Relaxed structures: P3N5

In P3N5, every P atom was replaced by Sb, Ta or Bi. Each began in the structure of P3N5, and the atoms and the lattice relaxed within its symmetry.

P3N5 (Imm2), relaxed in PBE (CP2K):
{"group": "Imm2", "cell": {"a": 2.638, "b": 13.095, "c": 4.494}, "sites": [["N", "2b", 0, 0.5, 0.9948], ["N", "4d", 0, 0.1039, 0.0784], ["N", "4d", 0, 0.2259, 0.7346], ["P", "2a", 0, 0, 0.2998], ["P", "4d", 0, 0.3175, 0.4573]]}

Sb3N5 (Imm2), unstable to distortion according to a learned potential, relaxed in PBE (CP2K):
{"group": "Imm2", "cell": {"a": 3.269, "b": 13.68, "c": 5.084}, "sites": [["N", "2b", 0, 0.5, 0.1241], ["N", "4d", 0, 0.1112, 0.114], ["N", "4d", 0, 0.2006, 0.6468], ["Sb", "2a", 0, 0, 0.3811], ["Sb", "4d", 0, 0.3276, 0.4043]]}

Ta3N5 (Imm2), relaxed in LDA (VASP):
{"group": "Imm2", "cell": {"a": 3.383, "b": 10.548, "c": 5.017}, "sites": [["N", "2b", 0, 0.5, 0.8453], ["N", "4d", 0, 0.1343, 0.863], ["N", "4d", 0, 0.1798, 0.3662], ["Ta", "2a", 0, 0, 0.5601], ["Ta", "4d", 0, 0.3093, 0.6504]]}

Ta3N5 (Imm2), relaxed in PBE (CP2K):
{"group": "Imm2", "cell": {"a": 3.426, "b": 10.607, "c": 5.055}, "sites": [["N", "2a", 0, 0, 0.8532], ["N", "4d", 0, 0.3192, 0.3634], ["N", "4d", 0, 0.3655, 0.861], ["Ta", "2b", 0, 0.5, 0.5617], ["Ta", "4d", 0, 0.1918, 0.6506]]}

Bi3N5 (Imm2), unstable to distortion according to a learned potential, relaxed in PBE (CP2K):
{"group": "Imm2", "cell": {"a": 3.614, "b": 13.224, "c": 5.434}, "sites": [["Bi", "2b", 0, 0.5, 0.4115], ["Bi", "4d", 0, 0.1688, 0.3836], ["N", "2a", 0, 0, 0.158], ["N", "4d", 0, 0.3145, 0.6169], ["N", "4d", 0, 0.3758, 0.1324]]}
